Relaxed structures: BaSrLaTaO6

A uniaxial stress strained BaSrLaTaO6 along [001]. Positive strain is tensile. Indices refer to the conventional cell of the ordered crystal (Cm). The atoms and the rest of the lattice relaxed, so that the only stress is the imposed one.

BaSrLaTaO6 (Cm), -3% uniaxial strain along [001], relaxed in HSE06 (VASP):
{"group": "Cm", "cell": {"a": 10.306, "b": 6.121, "c": 5.894, "beta": 123.65}, "sites": [["Ba", "2a", 0.248, 0, 0.7371], ["La", "2a", 0.4981, 0.5, 0.0008], ["O", "2a", 0.2228, 0.5, 0.8249], ["O", "2a", 0.275, 0, 0.1985], ["O", "4b", 0.0532, 0.2792, 0.3148], ["O", "4b", 0.4503, 0.2393, 0.6678], ["Sr", "2a", 0.2493, 0.5, 0.2732], ["Ta", "2a", 0.4999, 0, 0.5001]]}

BaSrLaTaO6 (Cm), -3% uniaxial strain along [001], relaxed in PBEsol (VASP):
{"group": "Cm", "cell": {"a": 10.249, "b": 6.089, "c": 5.881, "beta": 123.59}, "sites": [["Ba", "2a", 0.2474, 0, 0.7358], ["La", "2a", 0.4977, 0.5, 0.0006], ["O", "2a", 0.2232, 0.5, 0.8287], ["O", "2a", 0.274, 0, 0.1952], ["O", "4b", 0.0557, 0.278, 0.3167], ["O", "4b", 0.4481, 0.2412, 0.6657], ["Sr", "2a", 0.2502, 0.5, 0.2746], ["Ta", "2a", 0.5, 0, 0.5003]]}

BaSrLaTaO6 (Cm), -3% uniaxial strain along [001], relaxed in r2SCAN (VASP):
{"group": "Cm", "cell": {"a": 10.324, "b": 6.127, "c": 5.915, "beta": 123.68}, "sites": [["Ba", "2a", 0.2477, 0, 0.7377], ["La", "2a", 0.4979, 0.5, 0.0008], ["O", "2a", 0.2229, 0.5, 0.8254], ["O", "2a", 0.2745, 0, 0.1993], ["O", "4b", 0.0532, 0.2792, 0.3144], ["O", "4b", 0.4503, 0.2403, 0.6672], ["Sr", "2a", 0.25, 0.5, 0.2733], ["Ta", "2a", 0.4999, 0, 0.5003]]}

BaSrLaTaO6 (Cm), -1.5% uniaxial strain along [001], relaxed in HSE06 (VASP):
{"group": "Cm", "cell": {"a": 10.324, "b": 6.078, "c": 5.985, "beta": 124.17}, "sites": [["Ba", "2a", 0.2471, 0, 0.7379], ["La", "2a", 0.4981, 0.5, 0.0005], ["O", "2a", 0.223, 0.5, 0.8255], ["O", "2a", 0.2746, 0, 0.1967], ["O", "4b", 0.0532, 0.2776, 0.3169], ["O", "4b", 0.4502, 0.2402, 0.6662], ["Sr", "2a", 0.2507, 0.5, 0.2733], ["Ta", "2a", 0.4998, 0, 0.5]]}

BaSrLaTaO6 (Cm), -1.5% uniaxial strain along [001], relaxed in PBEsol (VASP):
{"group": "Cm", "cell": {"a": 10.267, "b": 6.044, "c": 5.972, "beta": 124.12}, "sites": [["Ba", "2a", 0.2467, 0, 0.7368], ["La", "2a", 0.4977, 0.5, 0.0002], ["O", "2a", 0.2234, 0.5, 0.8295], ["O", "2a", 0.2737, 0, 0.1932], ["O", "4b", 0.0557, 0.2764, 0.3189], ["O", "4b", 0.448, 0.242, 0.6641], ["Sr", "2a", 0.2513, 0.5, 0.2743], ["Ta", "2a", 0.4999, 0, 0.5001]]}

BaSrLaTaO6 (Cm), -1.5% uniaxial strain along [001], relaxed in r2SCAN (VASP):
{"group": "Cm", "cell": {"a": 10.344, "b": 6.083, "c": 6.007, "beta": 124.21}, "sites": [["Ba", "2a", 0.247, 0, 0.7385], ["La", "2a", 0.4979, 0.5, 0.0004], ["O", "2a", 0.2231, 0.5, 0.8262], ["O", "2a", 0.2741, 0, 0.1972], ["O", "4b", 0.0532, 0.2776, 0.3167], ["O", "4b", 0.4502, 0.2411, 0.6656], ["Sr", "2a", 0.2511, 0.5, 0.273], ["Ta", "2a", 0.4999, 0, 0.5001]]}

BaSrLaTaO6 (Cm), +1.5% uniaxial strain along [001], relaxed in HSE06 (VASP):
{"group": "Cm", "cell": {"a": 10.371, "b": 5.997, "c": 6.168, "beta": 125.14}, "sites": [["Ba", "2a", 0.2552, 0.5, 0.2612], ["La", "2a", 0.0018, 0, 0.9995], ["O", "2a", 0.2262, 0.5, 0.8058], ["O", "2a", 0.2765, 0, 0.1753], ["O", "4b", 0.0495, 0.2581, 0.3368], ["O", "4b", 0.4474, 0.2257, 0.6797], ["Sr", "2a", 0.2459, 0, 0.725], ["Ta", "2a", 0.0004, 0.5, 0.5004]]}

BaSrLaTaO6 (Cm), +1.5% uniaxial strain along [001], relaxed in PBEsol (VASP):
{"group": "Cm", "cell": {"a": 10.313, "b": 5.961, "c": 6.153, "beta": 125.12}, "sites": [["Ba", "2a", 0.255, 0.5, 0.2618], ["La", "2a", 0.0023, 0, 0.0001], ["O", "2a", 0.2271, 0.5, 0.8096], ["O", "2a", 0.2761, 0, 0.1706], ["O", "4b", 0.0517, 0.2564, 0.3386], ["O", "4b", 0.4448, 0.2268, 0.6777], ["Sr", "2a", 0.2461, 0, 0.725], ["Ta", "2a", 0.0003, 0.5, 0.5002]]}

BaSrLaTaO6 (Cm), +1.5% uniaxial strain along [001], relaxed in r2SCAN (VASP):
{"group": "Cm", "cell": {"a": 10.391, "b": 6.002, "c": 6.189, "beta": 125.21}, "sites": [["Ba", "2a", 0.2547, 0.5, 0.2601], ["La", "2a", 0.002, 0, 0.9998], ["O", "2a", 0.2267, 0.5, 0.8056], ["O", "2a", 0.2764, 0, 0.174], ["O", "4b", 0.0496, 0.2574, 0.3373], ["O", "4b", 0.4473, 0.2256, 0.6798], ["Sr", "2a", 0.246, 0, 0.7261], ["Ta", "2a", 0.0003, 0.5, 0.5002]]}

BaSrLaTaO6 (Cm), +3% uniaxial strain along [001], relaxed in HSE06 (VASP):
{"group": "Cm", "cell": {"a": 10.399, "b": 5.96, "c": 6.259, "beta": 125.58}, "sites": [["Ba", "2a", 0.2567, 0.5, 0.2612], ["La", "2a", 0.0017, 0, 0.9992], ["O", "2a", 0.2267, 0.5, 0.8063], ["O", "2a", 0.2762, 0, 0.1769], ["O", "4b", 0.0491, 0.2573, 0.338], ["O", "4b", 0.4481, 0.2273, 0.6784], ["Sr", "2a", 0.2438, 0, 0.723], ["Ta", "2a", 0.0006, 0.5, 0.5006]]}

BaSrLaTaO6 (Cm), +3% uniaxial strain along [001], relaxed in PBEsol (VASP):
{"group": "Cm", "cell": {"a": 10.339, "b": 5.922, "c": 6.244, "beta": 125.57}, "sites": [["Ba", "2a", 0.2562, 0.5, 0.2616], ["La", "2a", 0.0022, 0, 0], ["O", "2a", 0.2275, 0.5, 0.8104], ["O", "2a", 0.2758, 0, 0.1718], ["O", "4b", 0.0514, 0.2556, 0.3398], ["O", "4b", 0.4453, 0.2284, 0.6763], ["Sr", "2a", 0.2445, 0, 0.7237], ["Ta", "2a", 0.0004, 0.5, 0.5004]]}

BaSrLaTaO6 (Cm), +3% uniaxial strain along [001], relaxed in r2SCAN (VASP):
{"group": "Cm", "cell": {"a": 10.419, "b": 5.965, "c": 6.281, "beta": 125.66}, "sites": [["Ba", "2a", 0.2559, 0.5, 0.2597], ["La", "2a", 0.0019, 0, 0.9996], ["O", "2a", 0.2271, 0.5, 0.8065], ["O", "2a", 0.2761, 0, 0.1752], ["O", "4b", 0.0493, 0.2566, 0.3386], ["O", "4b", 0.4478, 0.2272, 0.6784], ["Sr", "2a", 0.2442, 0, 0.7247], ["Ta", "2a", 0.0005, 0.5, 0.5004]]}

BaSrLaTaO6 (Cm), +3% uniaxial strain along [001], other dimensions held, relaxed in HSE06 (VASP):
{"group": "Cm", "cell": {"a": 10.447, "b": 6.037, "c": 6.259, "beta": 125.46}, "sites": [["Ba", "2a", 0.2568, 0.5, 0.2618], ["La", "2a", 0.0014, 0, 0.9986], ["O", "2a", 0.2263, 0.5, 0.8044], ["O", "2a", 0.2763, 0, 0.1794], ["O", "4b", 0.0481, 0.2586, 0.3368], ["O", "4b", 0.4491, 0.2258, 0.68], ["Sr", "2a", 0.2445, 0, 0.7215], ["Ta", "2a", 0.0006, 0.5, 0.5006]]}

BaSrLaTaO6 (Cm), +3% uniaxial strain along [001], other dimensions held, relaxed in PBEsol (VASP):
{"group": "Cm", "cell": {"a": 10.389, "b": 6.002, "c": 6.244, "beta": 125.43}, "sites": [["Ba", "2a", 0.2563, 0.5, 0.2627], ["La", "2a", 0.0018, 0, 0.9994], ["O", "2a", 0.2271, 0.5, 0.8083], ["O", "2a", 0.2759, 0, 0.1742], ["O", "4b", 0.0504, 0.257, 0.3385], ["O", "4b", 0.4464, 0.227, 0.6779], ["Sr", "2a", 0.2449, 0, 0.722], ["Ta", "2a", 0.0004, 0.5, 0.5004]]}

BaSrLaTaO6 (Cm), +3% uniaxial strain along [001], other dimensions held, relaxed in r2SCAN (VASP):
{"group": "Cm", "cell": {"a": 10.468, "b": 6.042, "c": 6.281, "beta": 125.52}, "sites": [["Ba", "2a", 0.2561, 0.5, 0.2606], ["La", "2a", 0.0016, 0, 0.9991], ["O", "2a", 0.2267, 0.5, 0.8044], ["O", "2a", 0.2761, 0, 0.1777], ["O", "4b", 0.0483, 0.2579, 0.3373], ["O", "4b", 0.4488, 0.2258, 0.68], ["Sr", "2a", 0.2447, 0, 0.7233], ["Ta", "2a", 0.0005, 0.5, 0.5004]]}
